Crystal record: K4BiPO5 (Amm2)

This crystal was modelled from K4Sb2O5 (Amm2) by replacing 50% of the Sb by Bi in an ordered pattern, then replacing Sb by P.

Method
We optimised the atoms and lattice with plane-wave PBE in GPAW, keeping the symmetry. For comparison we relaxed it with the machine-learned potential MACE-MPA-0 and rev-vdW-DF2 (VASP).

Computing times, on virtual CPUs of a shared server
Method | k-points | One run
PBE (GPAW) | 6×4×6 | 4.4 min on 8 CPUs
rev-vdW-DF2 (VASP) | 6×4×6 | not given
SCAN (VASP) | 6×4×6 | not given
MACE-MPA-0 | n/a | under 1 s on 1 CPU
One run is the wall time to compute the 11-atom cell from scratch, at fixed geometry with those k-points, plus any analysis of its bands, orbitals and charges, which differs between methods.

The formation energy's elemental references include orthorhombic P.

Properties
Method | Formation energy (eV/atom) | Volume per atom (Å³) | Highest TO phonon at Γ (cm⁻¹)
PBE | −1.468 | 22.90 | n/a
MACE-MPA-0 | −1.617 | 23.34 | 987
rev-vdW-DF2 | −1.620 | 21.45 | n/a

It has no band gap in PBE.

Stability
At 0 K, local-orbital PBEsol+D3 in the program SIESTA finds a vibration that is very soft or unstable.

Structure
The crystal is orthorhombic (Amm2). Its primitive cell in fractional coordinates:
a, b, c = 4.339, 6.338, 9.411 Å; α, β, γ = 90°, 103.33°, 90°
O 0.6594 0.7363 0.3187
O 0.3547 0.7956 0.7095
O 0.6594 0.2637 0.3187
O 0.3547 0.2044 0.7095
O 0.0518 0.5 0.1036
K 0.9105 0.5 0.8211
K 0.0981 0 0.1962
K 0.2221 0.5 0.4442
K 0.7599 0 0.5197
Bi 0.5812 0.5 0.1623
P 0.4024 0 0.8049